Computed properties of PbZn3S3Te (P3m1)

PbZn3S3Te was modelled from HgZn3S3Te (P3m1; itself made from ZnS by substitution) by replacing Hg by Pb.

Method
r2SCAN: meta-GGA DFT (our DFT code), gave the structure
G0W0@HSE06: many-body GW (VASP), at the r2SCAN geometry
PBEsol: plane-wave DFT (our DFT code), relaxed for itself

Computing times, on virtual CPUs of a shared Intel Xeon server
Method | k-points | One run
r2SCAN (our DFT code) | 7×7×2 | 1.7 min on 1 CPU
PBEsol (our DFT code) | 7×7×2 | 52 s on 1 CPU
r2SCAN+rVV10 (our DFT code) | 7×7×2 | 54 s on 1 CPU
r2SCAN0 (VASP) | 4×4×1 | not given
HSE06 (our DFT code) | 5×5×2 | 3.6 min on 2 CPUs
G0W0@HSE06 (VASP) | 4×4×1 | not given
One run is the wall time to compute the 8-atom cell from scratch, at fixed geometry with those k-points, plus any analysis of its bands, orbitals and charges, which differs between methods. Semilocal runs correct the energies, forces and stresses of HSE06 (our DFT code) for a coarse k-mesh, and a single run's time leaves them out.

A machine-learned potential finds that this structure, once disturbed, distorts and gains at least 32 meV per atom. The G0W0@HSE06 gap is rough, as its basis and k-mesh aren't fully converged. Spin-orbit coupling is left out of the properties listed below, though the crystal holds Pb and Te. The formation energy's elemental references include the S8 molecule.

Structure
Trigonal, P3m1 (No. 156), with a = 4.025 Å, c = 14.296 Å
S 1c (2/3, 1/3, 0.4068), 1b (1/3, 2/3, 0.7275), 1c (2/3, 1/3, 0.9395)
Zn 1b (1/3, 2/3, 0.9808), 1c (2/3, 1/3, 0.2429), 1c (2/3, 1/3, 0.7728)
Te 1b (1/3, 2/3, 0.1702)
Pb 1b (1/3, 2/3, 0.5094)

Properties
Property | r2SCAN | G0W0@HSE06 | PBEsol
Band gap (eV) | 0.48 | 1.03 | 0.19
Formation energy (eV/atom) | −0.667 | n/a | −0.510
Volume per atom (Å³) | 25.07 | n/a | 24.48
Harmonic-mean electron mass (m_e) | 0.841 | n/a | n/a
Harmonic-mean hole mass (m_e) | 0.36 | n/a | n/a

In r2SCAN the gap is indirect; the valence edge is mainly Te p. r2SCAN0 typically makes a semiconductor's gap 0.7 eV too wide. The hybrid r2SCAN0 in the program VASP disagrees on the band gap, giving 1.64 eV. QSGW in the program VASP has no result, as its cycles of GW didn't settle.

Stability
At 0 K, r2SCAN finds a vibration that is very soft or unstable.